Relaxed structures: Al6SiGe

The amount of Zn in Al6SiGe was varied, by putting it in place of one Ge atom in cells of 48 and 32 atoms. In each cell the atoms and the lattice relaxed.

Zn substituting for Ge in Al6SiGe (P-6m2), 16.7% Zn, relaxed in PBE (GPAW):
{"group": "P-62m", "cell": {"a": 9.983, "c": 9.249}, "sites": [["Al", "3f", 0, 0.4992, 0], ["Al", "3g", 0, 0.499, 0.5], ["Al", "6i", 0, 0.8347, 0.2522], ["Al", "6j", 0.1646, 0.3327, 0], ["Al", "6k", 0.1635, 0.3313, 0.5], ["Al", "12l", 0.1663, 0.6688, 0.2504], ["Ge", "1a", 0, 0, 0], ["Ge", "2c", "1/3", "2/3", 0], ["Ge", "2d", "1/3", "2/3", 0.5], ["Si", "6i", 0, 0.3329, 0.2502], ["Zn", "1b", 0, 0, 0.5]]}

Zn substituting for Ge in Al6SiGe (P-6m2), 25% Zn, relaxed in PBE (GPAW):
{"group": "Fmm2", "cell": {"a": 9.553, "b": 11.367, "c": 19.548}, "sites": [["Al", "4a", 0, 0, 0.2912], ["Al", "4a", 0, 0, 0.7908], ["Al", "8b", 0.25, 0.25, 0.2076], ["Al", "8c", 0, 0.1232, 0.6659], ["Al", "8c", 0, 0.1239, 0.1661], ["Al", "8c", 0, 0.1254, 0.4179], ["Al", "8c", 0, 0.126, 0.9169], ["Al", "8c", 0, 0.25, 0.541], ["Al", "8d", 0.2477, 0, 0.4586], ["Al", "16e", 0.2476, 0.1247, 0.583], ["Al", "16e", 0.2498, 0.1248, 0.3342], ["Ge", "4a", 0, 0, 0.0401], ["Ge", "8c", 0, 0.2499, 0.2906], ["Si", "8b", 0.25, 0.25, 0.4593], ["Si", "8d", 0.2468, 0, 0.2099], ["Zn", "4a", 0, 0, 0.5414]]}
